Relaxed structures: BaHBrCl

Hydrostatic pressure was applied to BaHBrCl. The atoms and the lattice relaxed at each pressure.

BaHBrCl (Pm), relaxed in HSE06 (our DFT code):
{"group": "Pm", "cell": {"a": 5.336, "b": 5.39, "c": 7.6, "beta": 90.88}, "sites": [["Ba", "1a", 0.0017, 0, 0.0012], ["Ba", "1b", 0.5038, 0.5, 0.5011], ["Br", "1a", 0.4962, 0, 0.7529], ["Br", "1b", 0, 0.5, 0.245], ["Cl", "1a", 0.505, 0, 0.2514], ["Cl", "1b", 0.0018, 0.5, 0.7518], ["H", "1a", 0.0501, 0, 0.5298], ["H", "1a", 0.9415, 0, 0.467]]}

BaHBrCl (Pm), relaxed in LDA (VASP):
{"group": "Pm", "cell": {"a": 5.153, "b": 5.217, "c": 7.347, "beta": 91.01}, "sites": [["Ba", "1a", 0.0017, 0, 0.0013], ["Ba", "1b", 0.504, 0.5, 0.5012], ["Br", "1a", 0.4953, 0, 0.7515], ["Br", "1b", 0.999, 0.5, 0.2454], ["Cl", "1a", 0.506, 0, 0.2524], ["Cl", "1b", 0.0037, 0.5, 0.7522], ["H", "1a", 0.0546, 0, 0.5311], ["H", "1a", 0.9357, 0, 0.465]]}

BaHBrCl (Pm), relaxed in r2SCAN+SOC (our DFT code):
{"group": "Pm", "cell": {"a": 5.33, "b": 5.378, "c": 7.587, "beta": 90.78}, "sites": [["Ba", "1a", 0.0015, 0, 0.001], ["Ba", "1b", 0.5031, 0.5, 0.5009], ["Br", "1a", 0.4967, 0, 0.7531], ["Br", "1b", 0.9996, 0.5, 0.2449], ["Cl", "1a", 0.5045, 0, 0.2518], ["Cl", "1b", 0.0022, 0.5, 0.7512], ["H", "1a", 0.0505, 0, 0.5298], ["H", "1a", 0.9419, 0, 0.4672]]}

BaHBrCl (Pm), relaxed in TM (VASP):
{"group": "Pm", "cell": {"a": 5.273, "b": 5.324, "c": 7.506, "beta": 90.7}, "sites": [["Ba", "1a", 0.0015, 0, 0.0024], ["Ba", "1b", 0.5023, 0.5, 0.5022], ["Br", "1a", 0.4973, 0, 0.7539], ["Br", "1b", 0.9988, 0.5, 0.2461], ["Cl", "1a", 0.5037, 0, 0.2535], ["Cl", "1b", 0.0024, 0.5, 0.7519], ["H", "1a", 0.0531, 0, 0.5263], ["H", "1a", 0.941, 0, 0.4638]]}

BaHBrCl (Pm), relaxed in HISS+SOC (our DFT code):
{"group": "Pm", "cell": {"a": 5.308, "b": 5.361, "c": 7.558, "beta": 90.85}, "sites": [["Ba", "1a", 0.0016, 0, 0.0011], ["Ba", "1b", 0.5035, 0.5, 0.5011], ["Br", "1a", 0.4963, 0, 0.7524], ["Br", "1b", 0.9998, 0.5, 0.2454], ["Cl", "1a", 0.5051, 0, 0.2515], ["Cl", "1b", 0.0023, 0.5, 0.7519], ["H", "1a", 0.0502, 0, 0.5294], ["H", "1a", 0.9412, 0, 0.4672]]}

BaHBrCl (Pm), relaxed in optB88-vdW (CP2K):
{"group": "Pm", "cell": {"a": 5.357, "b": 5.402, "c": 7.626, "beta": 90.72}, "sites": [["Ba", "1a", 0.0016, 0, 0.0009], ["Ba", "1b", 0.5027, 0.5, 0.5009], ["Br", "1a", 0.4972, 0, 0.7529], ["Br", "1b", 0.9995, 0.5, 0.2454], ["Cl", "1a", 0.5043, 0, 0.2518], ["Cl", "1b", 0.0027, 0.5, 0.7513], ["H", "1a", 0.0501, 0, 0.53], ["H", "1a", 0.9419, 0, 0.4668]]}

BaHBrCl (Pm), at 1 GPa, relaxed in HSE06 (our DFT code):
{"group": "Pm", "cell": {"a": 5.277, "b": 5.328, "c": 7.516, "beta": 90.85}, "sites": [["Ba", "1a", 0.0016, 0, 0.001], ["Ba", "1b", 0.5032, 0.5, 0.501], ["Br", "1a", 0.4964, 0, 0.7528], ["Br", "1b", 0.9995, 0.5, 0.245], ["Cl", "1a", 0.5047, 0, 0.2511], ["Cl", "1b", 0.0023, 0.5, 0.7521], ["H", "1a", 0.0508, 0, 0.5305], ["H", "1a", 0.9416, 0, 0.4666]]}

BaHBrCl (Pm), at 1 GPa, relaxed in PBEsol (our DFT code):
{"group": "Pm", "cell": {"a": 5.182, "b": 5.239, "c": 7.387, "beta": 90.94}, "sites": [["Ba", "1a", 0.0016, 0, 0.0011], ["Ba", "1b", 0.5035, 0.5, 0.501], ["Br", "1a", 0.4957, 0, 0.752], ["Br", "1b", 0.9989, 0.5, 0.2452], ["Cl", "1a", 0.5054, 0, 0.2515], ["Cl", "1b", 0.0032, 0.5, 0.7524], ["H", "1a", 0.0534, 0, 0.5315], ["H", "1a", 0.9383, 0, 0.4654]]}

BaHBrCl (Pm), at 1 GPa, relaxed in r2SCAN (our DFT code):
{"group": "Pm", "cell": {"a": 5.274, "b": 5.32, "c": 7.508, "beta": 90.75}, "sites": [["Ba", "1a", 0.0014, 0, 0.0009], ["Ba", "1b", 0.5027, 0.5, 0.5008], ["Br", "1a", 0.4969, 0, 0.753], ["Br", "1b", 0.9993, 0.5, 0.2449], ["Cl", "1a", 0.5042, 0, 0.2515], ["Cl", "1b", 0.0024, 0.5, 0.7515], ["H", "1a", 0.0513, 0, 0.5303], ["H", "1a", 0.9418, 0, 0.4669]]}

BaHBrCl (Pm), at 1 GPa, relaxed in LDA (VASP):
{"group": "Pm", "cell": {"a": 5.111, "b": 5.165, "c": 7.291, "beta": 90.99}, "sites": [["Ba", "1a", 0.0016, 0, 0.001], ["Ba", "1b", 0.5039, 0.5, 0.5009], ["Br", "1a", 0.4955, 0, 0.7517], ["Br", "1b", 0.9989, 0.5, 0.2454], ["Cl", "1a", 0.5059, 0, 0.252], ["Cl", "1b", 0.0041, 0.5, 0.7523], ["H", "1a", 0.0526, 0, 0.5336], ["H", "1a", 0.9375, 0, 0.4631]]}

BaHBrCl (Pm), at 1 GPa, relaxed in r2SCAN+SOC (our DFT code):
{"group": "Pm", "cell": {"a": 5.274, "b": 5.32, "c": 7.508, "beta": 90.75}, "sites": [["Ba", "1a", 0.0015, 0, 0.0009], ["Ba", "1b", 0.5027, 0.5, 0.5008], ["Br", "1a", 0.4969, 0, 0.753], ["Br", "1b", 0.9992, 0.5, 0.2449], ["Cl", "1a", 0.5042, 0, 0.2515], ["Cl", "1b", 0.0025, 0.5, 0.7515], ["H", "1a", 0.0512, 0, 0.5304], ["H", "1a", 0.9419, 0, 0.4669]]}

BaHBrCl (Pm), at 1 GPa, relaxed in HISS+SOC (our DFT code):
{"group": "Pm", "cell": {"a": 5.254, "b": 5.305, "c": 7.48, "beta": 90.82}, "sites": [["Ba", "1a", 0.0016, 0, 0.0011], ["Ba", "1b", 0.5031, 0.5, 0.501], ["Br", "1a", 0.4965, 0, 0.7524], ["Br", "1b", 0.9994, 0.5, 0.2454], ["Cl", "1a", 0.5048, 0, 0.2513], ["Cl", "1b", 0.0026, 0.5, 0.7521], ["H", "1a", 0.0511, 0, 0.5297], ["H", "1a", 0.9408, 0, 0.467]]}

BaHBrCl (Pm), at 1 GPa, relaxed in optB88-vdW (CP2K):
{"group": "Pm", "cell": {"a": 5.302, "b": 5.344, "c": 7.549, "beta": 90.71}, "sites": [["Ba", "1a", 0.0015, 0, 0.0008], ["Ba", "1b", 0.5025, 0.5, 0.5008], ["Br", "1a", 0.4973, 0, 0.7529], ["Br", "1b", 0.9991, 0.5, 0.2454], ["Cl", "1a", 0.504, 0, 0.2515], ["Cl", "1b", 0.0029, 0.5, 0.7515], ["H", "1a", 0.0503, 0, 0.5311], ["H", "1a", 0.9424, 0, 0.4661]]}

BaHBrCl (Pm), at 2 GPa, relaxed in HSE06 (our DFT code):
{"group": "Pm", "cell": {"a": 5.226, "b": 5.276, "c": 7.442, "beta": 90.82}, "sites": [["Ba", "1a", 0.0015, 0, 0.001], ["Ba", "1b", 0.5028, 0.5, 0.5009], ["Br", "1a", 0.4965, 0, 0.7527], ["Br", "1b", 0.9991, 0.5, 0.245], ["Cl", "1a", 0.5045, 0, 0.251], ["Cl", "1b", 0.0026, 0.5, 0.7523], ["H", "1a", 0.052, 0, 0.5305], ["H", "1a", 0.941, 0, 0.4667]]}

BaHBrCl (Pm), at 2 GPa, relaxed in PBEsol (our DFT code):
{"group": "Pm", "cell": {"a": 5.137, "b": 5.192, "c": 7.321, "beta": 90.92}, "sites": [["Ba", "1a", 0.0015, 0, 0.001], ["Ba", "1b", 0.5032, 0.5, 0.5009], ["Br", "1a", 0.4959, 0, 0.752], ["Br", "1b", 0.9986, 0.5, 0.2451], ["Cl", "1a", 0.5052, 0, 0.2514], ["Cl", "1b", 0.0035, 0.5, 0.7526], ["H", "1a", 0.0542, 0, 0.5317], ["H", "1a", 0.9379, 0, 0.4653]]}

BaHBrCl (Pm), at 2 GPa, relaxed in r2SCAN (our DFT code):
{"group": "Pm", "cell": {"a": 5.226, "b": 5.272, "c": 7.436, "beta": 90.73}, "sites": [["Ba", "1a", 0.0014, 0, 0.0009], ["Ba", "1b", 0.5023, 0.5, 0.5008], ["Br", "1a", 0.4971, 0, 0.7529], ["Br", "1b", 0.9989, 0.5, 0.2449], ["Cl", "1a", 0.504, 0, 0.2514], ["Cl", "1b", 0.0026, 0.5, 0.7517], ["H", "1a", 0.0529, 0, 0.53], ["H", "1a", 0.9409, 0, 0.4674]]}

BaHBrCl (Pm), at 2 GPa, relaxed in LDA (VASP):
{"group": "Pm", "cell": {"a": 5.07, "b": 5.128, "c": 7.228, "beta": 90.98}, "sites": [["Ba", "1a", 0.0016, 0, 0.0011], ["Ba", "1b", 0.5034, 0.5, 0.501], ["Br", "1a", 0.4956, 0, 0.7516], ["Br", "1b", 0.9984, 0.5, 0.2452], ["Cl", "1a", 0.5056, 0, 0.252], ["Cl", "1b", 0.0043, 0.5, 0.7525], ["H", "1a", 0.0555, 0, 0.5323], ["H", "1a", 0.9356, 0, 0.4643]]}

BaHBrCl (Pm), at 2 GPa, relaxed in r2SCAN+SOC (our DFT code):
{"group": "Pm", "cell": {"a": 5.226, "b": 5.271, "c": 7.438, "beta": 90.74}, "sites": [["Ba", "1a", 0.0014, 0, 0.0008], ["Ba", "1b", 0.5024, 0.5, 0.5008], ["Br", "1a", 0.497, 0, 0.753], ["Br", "1b", 0.9989, 0.5, 0.2449], ["Cl", "1a", 0.504, 0, 0.2513], ["Cl", "1b", 0.0027, 0.5, 0.7517], ["H", "1a", 0.0522, 0, 0.5306], ["H", "1a", 0.9414, 0, 0.4669]]}

BaHBrCl (Pm), at 2 GPa, relaxed in TM (VASP):
{"group": "Pm", "cell": {"a": 5.176, "b": 5.224, "c": 7.368, "beta": 90.68}, "sites": [["Ba", "1a", 0.0019, 0, 0.0023], ["Ba", "1b", 0.5028, 0.5, 0.5022], ["Br", "1a", 0.4979, 0, 0.7539], ["Br", "1b", 0.9994, 0.5, 0.2461], ["Cl", "1a", 0.5039, 0, 0.2531], ["Cl", "1b", 0.0037, 0.5, 0.7525], ["H", "1a", 0.0521, 0, 0.5268], ["H", "1a", 0.9384, 0, 0.463]]}

BaHBrCl (Pm), at 2 GPa, relaxed in HISS+SOC (our DFT code):
{"group": "Pm", "cell": {"a": 5.207, "b": 5.256, "c": 7.412, "beta": 90.81}, "sites": [["Ba", "1a", 0.0015, 0, 0.001], ["Ba", "1b", 0.5028, 0.5, 0.5009], ["Br", "1a", 0.4967, 0, 0.7524], ["Br", "1b", 0.9991, 0.5, 0.2454], ["Cl", "1a", 0.5046, 0, 0.2512], ["Cl", "1b", 0.0029, 0.5, 0.7522], ["H", "1a", 0.0519, 0, 0.53], ["H", "1a", 0.9405, 0, 0.4669]]}

BaHBrCl (Pm), at 2 GPa, relaxed in optB88-vdW (CP2K):
{"group": "Pm", "cell": {"a": 5.254, "b": 5.297, "c": 7.479, "beta": 90.69}, "sites": [["Ba", "1a", 0.0015, 0, 0.0008], ["Ba", "1b", 0.5021, 0.5, 0.5008], ["Br", "1a", 0.4974, 0, 0.7528], ["Br", "1b", 0.9988, 0.5, 0.2453], ["Cl", "1a", 0.5038, 0, 0.2513], ["Cl", "1b", 0.003, 0.5, 0.7517], ["H", "1a", 0.0519, 0, 0.5308], ["H", "1a", 0.9415, 0, 0.4665]]}

BaHBrCl (Pm), at 4 GPa, relaxed in HSE06 (our DFT code):
{"group": "Pm", "cell": {"a": 5.141, "b": 5.187, "c": 7.322, "beta": 90.79}, "sites": [["Ba", "1a", 0.0014, 0, 0.0008], ["Ba", "1b", 0.5024, 0.5, 0.5008], ["Br", "1a", 0.4968, 0, 0.7527], ["Br", "1b", 0.9985, 0.5, 0.2449], ["Cl", "1a", 0.5042, 0, 0.2507], ["Cl", "1b", 0.0031, 0.5, 0.7525], ["H", "1a", 0.0529, 0, 0.5314], ["H", "1a", 0.9407, 0, 0.4661]]}

BaHBrCl (Pm), at 4 GPa, relaxed in PBEsol (our DFT code):
{"group": "Pm", "cell": {"a": 5.059, "b": 5.112, "c": 7.212, "beta": 90.9}, "sites": [["Ba", "1a", 0.0014, 0, 0.0009], ["Ba", "1b", 0.5027, 0.5, 0.5008], ["Br", "1a", 0.4962, 0, 0.7521], ["Br", "1b", 0.9981, 0.5, 0.245], ["Cl", "1a", 0.5048, 0, 0.2512], ["Cl", "1b", 0.0039, 0.5, 0.7527], ["H", "1a", 0.0552, 0, 0.5326], ["H", "1a", 0.9377, 0, 0.4647]]}

BaHBrCl (Pm), at 4 GPa, relaxed in r2SCAN (our DFT code):
{"group": "Pm", "cell": {"a": 5.144, "b": 5.188, "c": 7.321, "beta": 90.72}, "sites": [["Ba", "1a", 0.0013, 0, 0.0008], ["Ba", "1b", 0.502, 0.5, 0.5007], ["Br", "1a", 0.4972, 0, 0.7529], ["Br", "1b", 0.9985, 0.5, 0.2448], ["Cl", "1a", 0.5037, 0, 0.2511], ["Cl", "1b", 0.0029, 0.5, 0.752], ["H", "1a", 0.0539, 0, 0.5307], ["H", "1a", 0.9405, 0, 0.4669]]}

BaHBrCl (Pm), at 4 GPa, relaxed in LDA (VASP):
{"group": "Pm", "cell": {"a": 5.003, "b": 5.066, "c": 7.115, "beta": 90.89}, "sites": [["Ba", "1a", 0.0014, 0, 0.0011], ["Ba", "1b", 0.5027, 0.5, 0.501], ["Br", "1a", 0.4961, 0, 0.7515], ["Br", "1b", 0.9979, 0.5, 0.2449], ["Cl", "1a", 0.5048, 0, 0.2522], ["Cl", "1b", 0.0042, 0.5, 0.7528], ["H", "1a", 0.0623, 0, 0.5275], ["H", "1a", 0.9306, 0, 0.469]]}

BaHBrCl (Pm), at 4 GPa, relaxed in r2SCAN+SOC (our DFT code):
{"group": "Pm", "cell": {"a": 5.144, "b": 5.187, "c": 7.323, "beta": 90.72}, "sites": [["Ba", "1a", 0.0013, 0, 0.0007], ["Ba", "1b", 0.502, 0.5, 0.5007], ["Br", "1a", 0.4972, 0, 0.753], ["Br", "1b", 0.9985, 0.5, 0.2448], ["Cl", "1a", 0.5038, 0, 0.2511], ["Cl", "1b", 0.003, 0.5, 0.752], ["H", "1a", 0.0533, 0, 0.5312], ["H", "1a", 0.941, 0, 0.4665]]}

BaHBrCl (Pm), at 4 GPa, relaxed in TM (VASP):
{"group": "Pm", "cell": {"a": 5.099, "b": 5.144, "c": 7.262, "beta": 90.68}, "sites": [["Ba", "1a", 0.002, 0, 0.0022], ["Ba", "1b", 0.5039, 0.5, 0.5022], ["Br", "1a", 0.4981, 0, 0.7541], ["Br", "1b", 0.0002, 0.5, 0.2462], ["Cl", "1a", 0.5041, 0, 0.2528], ["Cl", "1b", 0.0047, 0.5, 0.7529], ["H", "1a", 0.0501, 0, 0.528], ["H", "1a", 0.9369, 0, 0.4615]]}

BaHBrCl (Pm), at 4 GPa, relaxed in HISS+SOC (our DFT code):
{"group": "Pm", "cell": {"a": 5.127, "b": 5.172, "c": 7.3, "beta": 90.78}, "sites": [["Ba", "1a", 0.0014, 0, 0.0008], ["Ba", "1b", 0.5024, 0.5, 0.5008], ["Br", "1a", 0.4969, 0, 0.7524], ["Br", "1b", 0.9986, 0.5, 0.2453], ["Cl", "1a", 0.5043, 0, 0.251], ["Cl", "1b", 0.0033, 0.5, 0.7524], ["H", "1a", 0.0524, 0, 0.5312], ["H", "1a", 0.9406, 0, 0.4661]]}

BaHBrCl (Pm), at 4 GPa, relaxed in optB88-vdW (CP2K):
{"group": "Pm", "cell": {"a": 5.173, "b": 5.215, "c": 7.362, "beta": 90.69}, "sites": [["Ba", "1a", 0.0014, 0, 0.0007], ["Ba", "1b", 0.5018, 0.5, 0.5007], ["Br", "1a", 0.4976, 0, 0.7528], ["Br", "1b", 0.9984, 0.5, 0.2452], ["Cl", "1a", 0.5036, 0, 0.2512], ["Cl", "1b", 0.0032, 0.5, 0.752], ["H", "1a", 0.0538, 0, 0.5307], ["H", "1a", 0.9403, 0, 0.4667]]}
